Relaxed structures: MnCoNi6

Shear strain was applied to MnCoNi6 between [100] and [001]. The strain is the decrease of the right angle between them, in hundredths of a radian. Only the atoms relaxed in the strained cells.

MnCoNi6 (P4/mmm), +1.5% shear strain between [100] and [001], spin-polarized, relaxed in PBE (VASP):
{"group": "P2/m", "cell": {"a": 3.544, "b": 3.544, "c": 7.119, "beta": 90.86}, "sites": [["Co", "1a", 0, 0, 0], ["Mn", "1c", 0, 0, 0.5], ["Ni", "1e", 0.5, 0.5, 0], ["Ni", "1h", 0.5, 0.5, 0.5], ["Ni", "2m", 0.4994, 0, 0.7561], ["Ni", "2n", 0.001, 0.5, 0.2439]]}

MnCoNi6 (P4/mmm), +3% shear strain between [100] and [001], spin-polarized, relaxed in PBE (VASP):
{"group": "P2/m", "cell": {"a": 3.544, "b": 3.544, "c": 7.12, "beta": 91.72}, "sites": [["Co", "1a", 0, 0, 0], ["Mn", "1c", 0, 0, 0.5], ["Ni", "1e", 0.5, 0.5, 0], ["Ni", "1h", 0.5, 0.5, 0.5], ["Ni", "2m", 0.4987, 0, 0.7561], ["Ni", "2n", 0.002, 0.5, 0.2438]]}

MnCoNi6 (P4/mmm), +4.5% shear strain between [100] and [001], spin-polarized, relaxed in PBE (VASP):
{"group": "P2/m", "cell": {"a": 3.545, "b": 3.544, "c": 7.121, "beta": 92.58}, "sites": [["Co", "1a", 0, 0, 0], ["Mn", "1c", 0, 0, 0.5], ["Ni", "1e", 0.5, 0.5, 0], ["Ni", "1h", 0.5, 0.5, 0.5], ["Ni", "2m", 0.498, 0, 0.7562], ["Ni", "2n", 0.0031, 0.5, 0.2438]]}
